TaTi6Nb5Al12 (I4mm)

TaTi6Nb5Al12 was built from TiAl (P4/mmm) by making a 3 + 3 superlattice of Ti and Nb (001) planes, then replacing 16.7% of the Nb by Ta in an ordered pattern.

The geometry is from r2SCAN (our DFT code, 500 eV cutoff) under symmetry constraints. Single-point runs followed with the hybrid HSE06 (our DFT code). Values from PBEsol (our DFT code) follow a separate relaxation.

Computing times, on virtual CPUs of a shared AMD EPYC server
Method | k-points | One run
r2SCAN (our DFT code) | 7×7×7 | 3.2 min on 2 CPUs
r2SCAN (VASP) | 7×7×7 | not given
PBEsol (our DFT code) | 7×7×7 | 4.5 min on 1 CPU
HSE06 (our DFT code) | 7×7×7 | 3.2 min on 16 CPUs
One run is the wall time to compute the 24-atom cell from scratch, at fixed geometry with those k-points, plus any analysis of its bands, orbitals and charges, which differs between methods.

HSE06 tends to make a metal's bands too wide and its moments too large, so a GGA is often nearer to measurement. The density of states is a broadened average over interpolated bands, and can be 20% or more from the value at the Fermi level itself. The k-mesh alone can make changes of about 3% in the density of states, so its trend here is hardly resolved.

Property | Method and value
Formation energy (eV/atom) | r2SCAN gives −0.399, PBEsol gives −0.346
Volume per atom (Å³) | r2SCAN gives 16.38, PBEsol gives 16.10
Density of states within 0.4 eV of E_F (states/eV per atom) | r2SCAN gives 0.63, HSE06 gives 0.47, PBEsol gives 0.70

It has no band gap in r2SCAN, and the states at the Fermi level are mainly Ti d and Nb d. It has none in HSE06 either.

At 0 K, the machine-learned potential PET-OMAD-S finds no imaginary vibration at the zone centre.

Tetragonal, I4mm (No. 107), with a = 3.988 Å, c = 49.456 Å
Al 4b (0, 1/2, 0.0408), 4b (0, 1/2, 0.1257), 4b (0, 1/2, 0.2104), 4b (0, 1/2, 0.2925), 4b (0, 1/2, 0.3743), 4b (0, 1/2, 0.4563)
Ta 2a (0, 0, 0.9985)
Nb 2a (0, 0, 0.4986), 2a (0, 0, 0.0833), 2a (0, 0, 0.5832), 2a (0, 0, 0.1680), 2a (0, 0, 0.6681)
Ti 2a (0, 0, 0.2518), 2a (0, 0, 0.7517), 2a (0, 0, 1/3), 2a (0, 0, 0.8334), 2a (0, 0, 0.4151), 2a (0, 0, 0.9150)